Crystal record: Mo4AlC3 (P63/mmc)

Mo4AlC3 was derived from Nb4AlC3 (P63/mmc) by replacing Nb by Mo.

Method
VASP relaxed the cell in r2SCAN, with PBE PAW potentials (C, Al, Mo_sv), a 520 eV cutoff, Gaussian smearing of 0.1 eV. That geometry also served for LDA (GPAW). A copy was also relaxed with the machine-learned potential PET-OMat-S.

Computing times, on virtual CPUs of a shared AMD EPYC server
Method | k-points | One run
r2SCAN (VASP) | 11×11×1 | not given
r2SCAN (GPAW) | 11×11×1 | 1.8 min on 8 CPUs
LDA (GPAW) | 11×11×1 | 4.6 min on 2 CPUs
rSCAN (GPAW) | 11×11×1 | 3.3 min on 4 CPUs
PET-OMat-S | n/a | under 1 s on 1 CPU
One run is the wall time to compute the 16-atom cell from scratch, at fixed geometry with those k-points, plus any analysis of its bands, orbitals and charges, which differs between methods.

The formation energy's elemental references include diamond-cubic C. The density of states is a broadened average over interpolated bands, and can be 20% or more from the value at the Fermi level itself.

Structure
data_Mo4AlC3
_symmetry_space_group_name_H-M 'P63/mmc'
_symmetry_Int_Tables_number 194
_cell_length_a 3.099
_cell_length_b 3.099
_cell_length_c 23.309
_cell_angle_alpha 90
_cell_angle_beta 90
_cell_angle_gamma 120
loop_
_atom_site_label
_atom_site_fract_x
_atom_site_fract_y
_atom_site_fract_z
C1 0.6667 0.3333 0.1102
C2 0 0 0
Al1 0.3333 0.6667 0.25
Mo1 0 0 0.1538
Mo2 0.3333 0.6667 0.0563

Properties
Method | Formation energy (eV/atom) | Volume per atom (Å³) | Bulk modulus (GPa) | Density of states within 0.4 eV of E_F (states/eV per atom)
r2SCAN | −0.044 | 12.11 | n/a | 0.62
PET-OMat-S | −0.077 | 12.02 | 213 | n/a
LDA | n/a | n/a | n/a | 0.68

It has no band gap in r2SCAN, and the states at the Fermi level are mainly Mo d.

Stability
At 0 K, PET-OMat-S finds no imaginary vibration in a supercell of 64 atoms.